Relaxed structures: Ga3AlN2As2

Hydrostatic pressure was applied to Ga3AlN2As2. The atoms and the lattice relaxed at each pressure.

Ga3AlN2As2 (P3m1), at 2.5 GPa, relaxed in PBE (VASP):
{"group": "P3m1", "cell": {"a": 3.588, "c": 12.045}, "sites": [["Al", "1a", 0, 0, 0.778], ["As", "1c", "2/3", "1/3", 0.1822], ["As", "1c", "2/3", "1/3", 0.6848], ["Ga", "1a", 0, 0, 0.2749], ["Ga", "1c", "2/3", "1/3", 0.4808], ["Ga", "1c", "2/3", "1/3", 0.9776], ["N", "1a", 0, 0, 0.4374], ["N", "1a", 0, 0, 0.9343]]}

Ga3AlN2As2 (P3m1), at 5 GPa, relaxed in PBE (VASP):
{"group": "P3m1", "cell": {"a": 3.554, "c": 11.973}, "sites": [["Al", "1a", 0, 0, 0.7783], ["As", "1c", "2/3", "1/3", 0.1816], ["As", "1c", "2/3", "1/3", 0.6842], ["Ga", "1a", 0, 0, 0.2751], ["Ga", "1c", "2/3", "1/3", 0.4806], ["Ga", "1c", "2/3", "1/3", 0.9776], ["N", "1a", 0, 0, 0.4378], ["N", "1a", 0, 0, 0.9349]]}

Ga3AlN2As2 (P3m1), at 7.5 GPa, relaxed in PBE (VASP):
{"group": "P3m1", "cell": {"a": 3.524, "c": 11.91}, "sites": [["Al", "1a", 0, 0, 0.7785], ["As", "1c", "2/3", "1/3", 0.181], ["As", "1c", "2/3", "1/3", 0.6835], ["Ga", "1a", 0, 0, 0.2753], ["Ga", "1c", "2/3", "1/3", 0.4805], ["Ga", "1c", "2/3", "1/3", 0.9776], ["N", "1a", 0, 0, 0.4381], ["N", "1a", 0, 0, 0.9354]]}

Ga3AlN2As2 (P3m1), at 10 GPa, relaxed in PBE (VASP):
{"group": "P3m1", "cell": {"a": 3.497, "c": 11.852}, "sites": [["Al", "1a", 0, 0, 0.7788], ["As", "1c", "2/3", "1/3", 0.1805], ["As", "1c", "2/3", "1/3", 0.683], ["Ga", "1a", 0, 0, 0.2756], ["Ga", "1c", "2/3", "1/3", 0.4804], ["Ga", "1c", "2/3", "1/3", 0.9776], ["N", "1a", 0, 0, 0.4385], ["N", "1a", 0, 0, 0.9358]]}
